Relaxed structures: MnFe3Pt4Ni8

The amount of Au in MnFe3Pt4Ni8 was varied, by putting it in place of one Pt atom (site 2 of 4) in cells of 32 and 16 atoms. In each cell the atoms and the lattice relaxed.

MnFe3Pt4Ni8 (Pmm2), spin-polarized, relaxed in r2SCAN:
{"group": "Pmm2", "cell": {"a": 3.669, "b": 3.673, "c": 14.63}, "sites": [["Fe", "1a", 0, 0, 0.2372], ["Fe", "1a", 0, 0, 0.4972], ["Fe", "1a", 0, 0, 0.7571], ["Mn", "1a", 0, 0, 0.008], ["Ni", "1b", 0, 0.5, 0.1258], ["Ni", "1b", 0, 0.5, 0.3631], ["Ni", "1b", 0, 0.5, 0.879], ["Ni", "1c", 0.5, 0, 0.126], ["Ni", "1c", 0.5, 0, 0.6317], ["Ni", "1d", 0.5, 0.5, 0.0069], ["Ni", "1d", 0.5, 0.5, 0.2396], ["Ni", "1d", 0.5, 0.5, 0.7561], ["Pt", "1b", 0, 0.5, 0.6335], ["Pt", "1c", 0.5, 0, 0.3614], ["Pt", "1c", 0.5, 0, 0.88], ["Pt", "1d", 0.5, 0.5, 0.4975]]}

Au substituting for Pt (site 2 of 4) in MnFe3Pt4Ni8 (Pmm2), 12.5% Au, spin-polarized, relaxed in PBEsol:
32
Lattice="-3.6417 3.648 0 3.6417 3.648 0 0 -3.648 -14.5502" pbc="T T T"
Mn 0 0.007 -14.426
Ni -1.821 1.824 -14.44
Ni 1.821 1.824 -14.44
Mn 0 3.641 -14.426
Ni 0 -1.824 -12.734
Ni -1.821 0 -12.728
Ni 1.821 0 -12.728
Ni 0 1.824 -12.727
Fe 0 -0.004 -11.106
Ni -1.822 1.824 -11.081
Ni 1.822 1.824 -11.081
Fe 0 3.652 -11.106
Ni 0 -1.824 -9.267
Pt -1.821 0 -9.3
Pt 1.821 0 -9.3
Ni 0 1.824 -9.28
Fe 0 0.008 -7.349
Pt -1.813 1.824 -7.328
Pt 1.813 1.824 -7.328
Fe 0 3.64 -7.349
Ni -1.821 3.648 -5.366
Ni 1.821 3.648 -5.366
Pt 0 1.824 -5.347
Au 0 5.472 -5.322
Fe 0 0.039 -3.509
Ni -1.799 1.824 -3.521
Ni 1.799 1.824 -3.521
Fe 0 3.609 -3.509
Ni 0 5.472 -1.753
Ni 0 1.824 -1.723
Pt -1.821 3.648 -1.723
Pt 1.821 3.648 -1.723

Au substituting for Pt (site 2 of 4) in MnFe3Pt4Ni8 (Pmm2), 12.5% Au, spin-polarized, relaxed in r2SCAN:
32
Lattice="-3.6619 3.679 0 3.6619 3.679 0 0 -3.679 -14.7092" pbc="T T T"
Mn 0 0.007 -14.584
Ni -1.832 1.84 -14.602
Ni 1.832 1.84 -14.602
Mn 0 3.672 -14.584
Ni 0 -1.84 -12.862
Ni -1.831 0 -12.856
Ni 1.831 0 -12.856
Ni 0 1.84 -12.858
Fe 0 -0.003 -11.227
Ni -1.831 1.84 -11.19
Ni 1.831 1.84 -11.19
Fe 0 3.682 -11.227
Ni 0 -1.84 -9.375
Pt -1.831 0 -9.406
Pt 1.831 0 -9.406
Ni 0 1.84 -9.392
Fe 0 0.011 -7.429
Pt -1.825 1.84 -7.411
Pt 1.825 1.84 -7.411
Fe 0 3.668 -7.429
Pt 0 1.84 -5.398
Ni -1.831 3.679 -5.418
Ni 1.831 3.679 -5.418
Au 0 5.519 -5.379
Ni -1.813 1.84 -3.566
Ni 1.813 1.84 -3.566
Fe 0 0.039 -3.542
Fe 0 3.64 -3.542
Ni 0 1.84 -1.751
Pt -1.831 3.679 -1.752
Pt 1.831 3.679 -1.752
Ni 0 5.519 -1.782

Au substituting for Pt (site 2 of 4) in MnFe3Pt4Ni8 (Pmm2), 25% Au, spin-polarized, relaxed in PBEsol:
16
Lattice="0 -3.6499 0 -3.6323 0 0 0 0 -14.6301" pbc="T T T"
Ni -1.816 -1.825 -14.512
Mn 0 0 -14.495
Ni 0 -1.825 -12.801
Ni -1.816 0 -12.798
Fe 0 0 -11.176
Ni -1.816 -1.825 -11.149
Pt -1.816 0 -9.368
Ni 0 -1.825 -9.336
Pt -1.816 -1.825 -7.39
Fe 0 0 -7.42
Au 0 -1.825 -5.362
Ni -1.816 0 -5.398
Ni -1.816 -1.825 -3.517
Fe 0 0 -3.496
Ni 0 -1.825 -1.733
Pt -1.816 0 -1.718

Au substituting for Pt (site 2 of 4) in MnFe3Pt4Ni8 (Pmm2), 25% Au, spin-polarized, relaxed in r2SCAN:
16
Lattice="0 -3.6888 0 -3.6559 0 0 0 0 -14.7804" pbc="T T T"
Ni -1.828 -1.844 -14.666
Mn 0 0 -14.644
Ni 0 -1.844 -12.922
Ni -1.828 0 -12.917
Fe 0 0 -11.29
Ni -1.828 -1.844 -11.25
Pt -1.828 0 -9.466
Ni 0 -1.844 -9.441
Pt -1.828 -1.844 -7.467
Fe 0 0 -7.502
Au 0 -1.844 -5.414
Ni -1.828 0 -5.445
Ni -1.828 -1.844 -3.563
Fe 0 0 -3.526
Ni 0 -1.844 -1.763
Pt -1.828 0 -1.747
